SrAl2O4 (Ama2)

The starting structure is a calculated one from the Open Quantum Materials Database.

Method
VASP relaxed the cell in HSE06, with PBE PAW potentials (O, Al, Sr_sv), a 520 eV cutoff, Gaussian smearing of 0.02 eV, 25% exact exchange screened at 0.2 1/Å, and energies, forces and stresses corrected to twice the k-points along each axis by r2SCAN's change. That geometry also served for SCAN (VASP). A copy was also relaxed with r2SCAN (VASP) and the machine-learned potential SevenNet-l3i5+D3(BJ).

Computing times, on virtual CPUs of a shared Intel Xeon server
Method | k-points | One run
HSE06 (VASP) | 2×3×3 | 4 min on 12 CPUs
r2SCAN (VASP) | 3×6×6 | 3.4 min on 2 CPUs
SCAN (VASP) | 3×6×6 | 7 min on 1 CPU
TASK (VASP) | 3×6×6 | 4.6 min on 1 CPU
r2SCANh (VASP) | 2×3×3 | 2.4 min on 8 CPUs
HSE06+BSE (VASP) | 3×5×5 | 17 min on 16 CPUs
SevenNet-l3i5+D3(BJ) | n/a | under 1 s on 1 CPU
One run is the wall time to compute the 14-atom cell from scratch, at fixed geometry with those k-points, plus any analysis of its bands, orbitals and charges, which differs between methods. Semilocal runs correct the energies, forces and stresses of HSE06 (VASP) for a coarse k-mesh, and a single run's time leaves them out. The time of a method with +BSE in its name includes its semilocal bands and screening, but not the run whose gap it borrows.

The HSE06 k-mesh is coarse, which can put its gap about 0.05 eV off.

Properties
Property | Method and value
Band gap (eV) | HSE06 gives 5.57, r2SCAN gives 4.50, SCAN gives 4.42
Formation energy (eV/atom) | HSE06 gives −3.196, r2SCAN gives −3.365, SevenNet-l3i5+D3(BJ) gives −3.108
Volume per atom (Å³) | HSE06 gives 13.86, r2SCAN gives 13.80, SevenNet-l3i5+D3(BJ) gives 13.89
Harmonic-mean electron mass (m_e) | HSE06 gives 0.442, r2SCAN gives 0.456

In HSE06 the gap is direct; the valence edge is mainly O p; the conduction edge is mainly O s and Sr s. Excitons were added by the Bethe-Salpeter equation (HSE06+BSE, in VASP), on r2SCAN bands moved rigidly to the gap of HSE06. The equation's k-mesh and limited bands can put its refractive index 5% off, or 10% near the absorption edge. HSE06's gap is often 1 to 3 eV too narrow in a wide-gap crystal, and about 1 eV in a thin film, which puts the excitons too low by as much, and an index up to 15% too high. In HSE06+BSE, the mean refractive index at 589 nm is 1.72.

Stability
At 0 K, SevenNet-l3i5+D3(BJ) finds it unstable, with imaginary vibration at the zone centre (down to 26i cm⁻¹).

Structure
Orthorhombic, Ama2 (No. 40), with a = 8.511 Å, b = 8.857 Å, c = 5.149 Å
O 4a (0, 0, 0.667), 4b (1/4, 0.297, 0.125), 8c (0.545, 0.178, 0.194)
Al 8c (0.054, 0.325, 0.035)
Sr 4b (1/4, 0.493, 0.500)

Sr has 6 O at 2.52 to 2.76 Å; Al has 4 O at 1.75 to 1.76 Å.